Computed properties of La3Ti3Al2C2 (Fmmm)

This crystal was modelled from Ti3AlC (Pm-3m) by replacing 50% of the Ti by La in an ordered pattern.

The geometry is from r2SCAN (our DFT code, 500 eV cutoff) under symmetry constraints. Values from the hybrid HSE06 (our DFT code), PBEsol (our DFT code) and the machine-learned potential PET-MAD-S 1.6 follow a separate relaxation.

Computing times, on virtual CPUs of a shared AMD EPYC server
Method | k-points | One run
r2SCAN (our DFT code) | 7×7×7 | 97 s on 1 CPU
r2SCAN (VASP) | 7×7×7 | not given
PBEsol (our DFT code) | 7×7×7 | 58 s on 1 CPU
OFR2 (VASP) | 7×7×7 | not given
SCAN (VASP) | 7×7×7 | not given
HSE06 (our DFT code) | 7×7×7 | 72 s on 8 CPUs
PET-MAD-S 1.6 | n/a | under 1 s on 1 CPU
One run is the wall time to compute the 10-atom cell from scratch, at fixed geometry with those k-points, plus any analysis of its bands, orbitals and charges, which differs between methods.

A machine-learned potential finds that this structure, once disturbed, distorts and gains at least 53 meV per atom. The formation energy's elemental references include diamond-cubic C. HSE06 tends to make a metal's bands too wide and its moments too large, so a GGA is often nearer to measurement. The density of states is a broadened average over interpolated bands, and can be 20% or more from the value at the Fermi level itself.

Orthorhombic, Fmmm (No. 69), with a = 8.457 Å, b = 9.671 Å, c = 10.250 Å
C 8h (0, 0.216, 0)
Al 8d (1/4, 0, 1/4)
La 8c (0, 1/4, 1/4), 4b (0, 0, 1/2)
Ti 4a (0, 0, 0), 8e (1/4, 1/4, 0)

At 0 K, r2SCAN finds it unstable, with imaginary vibration at the zone centre (down to 107i cm⁻¹).

Property | r2SCAN | HSE06 | PBEsol | PET-MAD-S 1.6
Formation energy (eV/atom) | −0.226 | −0.207 | −0.164 | −0.225
Volume per atom (Å³) | 20.96 | 20.75 | 20.19 | 21.14
Bulk modulus (GPa) | n/a | 90 | 90 | 78
Density of states within 0.4 eV of E_F (states/eV per atom) | 0.84 | 0.60 | 0.91 | n/a
Shear modulus (GPa) | n/a | 55 | 49 | 42
Debye temperature from elasticity (K) | n/a | 394 | 373 | 347

It has no band gap in r2SCAN. It has none in HSE06 either. LDA in the program GPAW has no result, as it didn't converge within the allowed steps.